Relaxed structures: MoIr

Films of MoIr with (110) faces were cut to different thicknesses. Each has the bulk's composition, and bare surfaces. The in-plane lattice was held at the bulk's, and all atoms relaxed.

The (110) surface of MoIr (Pmma), 4.7 Å film, relaxed in PBE (VASP):
8
Lattice="5.2512 0 0 0 4.8444 0 0 0 16.5317" pbc="T T F"
Ir 1.696 3.208 6.65
Mo 4.398 4.047 6.716
Ir 4.898 1.512 7.584
Mo 2.285 0.875 7.687
Mo 0.643 3.97 8.844
Ir 3.281 3.332 8.948
Mo 3.781 0.798 9.816
Ir 1.231 1.636 9.882

The (110) surface of MoIr (Pmma), 5.9 Å film, relaxed in PBE (VASP):
10
Lattice="5.2512 0 0 0 4.8444 0 0 0 17.709" pbc="T T F"
Ir 1.624 3.271 6.623
Mo 4.233 4.066 6.644
Ir 4.899 1.494 7.498
Mo 2.201 0.891 7.75
Ir 3.142 3.239 8.854
Mo 0.517 3.981 8.854
Mo 4.084 0.891 9.959
Ir 1.386 1.494 10.211
Ir 4.661 3.271 11.086
Mo 2.051 4.066 11.064

The (110) surface of MoIr (Pmma), 7.1 Å film, relaxed in PBE (VASP):
12
Lattice="5.2512 0 0 0 4.8444 0 0 0 18.8862" pbc="T T F"
Ir 1.648 3.249 6.657
Mo 4.273 4.037 6.703
Mo 2.339 0.898 7.623
Ir 4.938 1.515 7.616
Ir 3.169 3.266 8.893
Mo 0.551 4.021 8.889
Mo 3.84 0.824 9.997
Ir 1.222 1.579 9.993
Ir 4.704 3.33 11.27
Mo 2.053 3.946 11.263
Mo 0.118 0.808 12.183
Ir 2.743 1.595 12.229

The (110) surface of MoIr (Pmma), 8.2 Å film, relaxed in PBE (VASP):
14
Lattice="5.2512 0 0 0 4.8444 0 0 0 20.0635" pbc="T T F"
Ir 1.693 3.231 6.628
Mo 4.311 4.045 6.684
Ir 4.944 1.534 7.619
Mo 2.318 0.881 7.703
Mo 0.544 4.011 8.819
Ir 3.172 3.268 8.863
Mo 3.874 0.823 10.032
Ir 1.249 1.592 10.032
Ir 4.577 3.268 11.201
Mo 1.953 4.011 11.244
Mo 0.179 0.881 12.361
Ir 2.804 1.534 12.445
Ir 0.805 3.231 13.435
Mo 3.438 4.045 13.379
